Relaxed structures: PbSi3

In PbSi3, one Pb atom in 8 was replaced by Al, Ga or In. All runs used one cell of 32 atoms, in which the atoms and the lattice relaxed.

PbSi3 (P-4m2), relaxed in optB88-vdW (CP2K):
{"group": "P-4m2", "cell": {"a": 4.121, "c": 5.951}, "sites": [["Pb", "1b", 0.5, 0.5, 0], ["Si", "1d", 0, 0, 0.5], ["Si", "2g", 0, 0.5, 0.7166]]}

Al substituting for Pb in PbSi3 (P-4m2), 1 in 8, relaxed in r2SCAN (VASP):
{"group": "I-42m", "cell": {"a": 11.423, "c": 11.735}, "sites": [["Al", "2b", 0, 0, 0.5], ["Pb", "2a", 0, 0, 0], ["Pb", "4c", 0, 0.5, 0], ["Pb", "8i", 0.2469, 0.2469, 0.4982], ["Si", "8i", 0.1159, 0.1159, 0.3656], ["Si", "8i", 0.126, 0.126, 0.8588], ["Si", "16j", 0.0009, 0.2481, 0.252], ["Si", "16j", 0.1255, 0.3739, 0.1419]]}

Al substituting for Pb in PbSi3 (P-4m2), 1 in 8, relaxed in PBEsol (VASP):
{"group": "I-42m", "cell": {"a": 11.399, "c": 11.715}, "sites": [["Al", "2b", 0, 0, 0.5], ["Pb", "2a", 0, 0, 0], ["Pb", "4c", 0, 0.5, 0], ["Pb", "8i", 0.2466, 0.2466, 0.4979], ["Si", "8i", 0.1155, 0.1155, 0.3651], ["Si", "8i", 0.1261, 0.1261, 0.8588], ["Si", "16j", 0.001, 0.2482, 0.2518], ["Si", "16j", 0.1257, 0.3739, 0.1419]]}

Al substituting for Pb in PbSi3 (P-4m2), 1 in 8, relaxed in optB88-vdW (CP2K):
{"group": "I-42m", "cell": {"a": 11.552, "c": 11.891}, "sites": [["Al", "2b", 0, 0, 0.5], ["Pb", "2a", 0, 0, 0], ["Pb", "4c", 0, 0.5, 0], ["Pb", "8i", 0.2466, 0.2466, 0.498], ["Si", "8i", 0.1146, 0.1146, 0.366], ["Si", "8i", 0.1261, 0.1261, 0.8578], ["Si", "16j", 0.0007, 0.2477, 0.2525], ["Si", "16j", 0.1255, 0.3734, 0.1431]]}

Ga substituting for Pb in PbSi3 (P-4m2), 1 in 8, relaxed in r2SCAN (VASP):
{"group": "I-42m", "cell": {"a": 11.42, "c": 11.697}, "sites": [["Ga", "2b", 0, 0, 0.5], ["Pb", "2a", 0, 0, 0], ["Pb", "4c", 0, 0.5, 0], ["Pb", "8i", 0.2472, 0.2472, 0.4981], ["Si", "8i", 0.1149, 0.1149, 0.3684], ["Si", "8i", 0.1259, 0.1259, 0.8584], ["Si", "16j", 0.0008, 0.2475, 0.2531], ["Si", "16j", 0.1253, 0.3732, 0.1422]]}

Ga substituting for Pb in PbSi3 (P-4m2), 1 in 8, relaxed in PBEsol (VASP):
{"group": "I-42m", "cell": {"a": 11.396, "c": 11.672}, "sites": [["Ga", "2b", 0, 0, 0.5], ["Pb", "2a", 0, 0, 0], ["Pb", "4c", 0, 0.5, 0], ["Pb", "8i", 0.2471, 0.2471, 0.4977], ["Si", "8i", 0.1145, 0.1145, 0.3684], ["Si", "8i", 0.1259, 0.1259, 0.8582], ["Si", "16j", 0.001, 0.2474, 0.2532], ["Si", "16j", 0.1255, 0.3732, 0.1424]]}

In substituting for Pb in PbSi3 (P-4m2), 1 in 8, relaxed in r2SCAN (VASP):
{"group": "I-42m", "cell": {"a": 11.454, "c": 11.801}, "sites": [["In", "2b", 0, 0, 0.5], ["Pb", "2a", 0, 0, 0], ["Pb", "4c", 0, 0.5, 0], ["Pb", "8i", 0.2476, 0.2476, 0.499], ["Si", "8i", 0.1208, 0.1208, 0.3596], ["Si", "8i", 0.1257, 0.1257, 0.8593], ["Si", "16j", 0.001, 0.2496, 0.2499], ["Si", "16j", 0.1247, 0.3744, 0.6409]]}

In substituting for Pb in PbSi3 (P-4m2), 1 in 8, relaxed in PBEsol (VASP):
{"group": "I-42m", "cell": {"a": 11.428, "c": 11.776}, "sites": [["In", "2b", 0, 0, 0.5], ["Pb", "2a", 0, 0, 0], ["Pb", "4c", 0, 0.5, 0], ["Pb", "8i", 0.2474, 0.2474, 0.4988], ["Si", "8i", 0.1204, 0.1204, 0.3595], ["Si", "8i", 0.1258, 0.1258, 0.8591], ["Si", "16j", 0.001, 0.2496, 0.2498], ["Si", "16j", 0.1247, 0.3742, 0.6411]]}

In substituting for Pb in PbSi3 (P-4m2), 1 in 8, relaxed in optB88-vdW (CP2K):
{"group": "I-42m", "cell": {"a": 11.591, "c": 11.965}, "sites": [["In", "2b", 0, 0, 0.5], ["Pb", "2a", 0, 0, 0], ["Pb", "4c", 0, 0.5, 0], ["Pb", "8i", 0.2471, 0.2471, 0.4991], ["Si", "8i", 0.1201, 0.1201, 0.3588], ["Si", "8i", 0.126, 0.126, 0.8584], ["Si", "16j", 0.0009, 0.2495, 0.2499], ["Si", "16j", 0.1248, 0.3744, 0.6419]]}
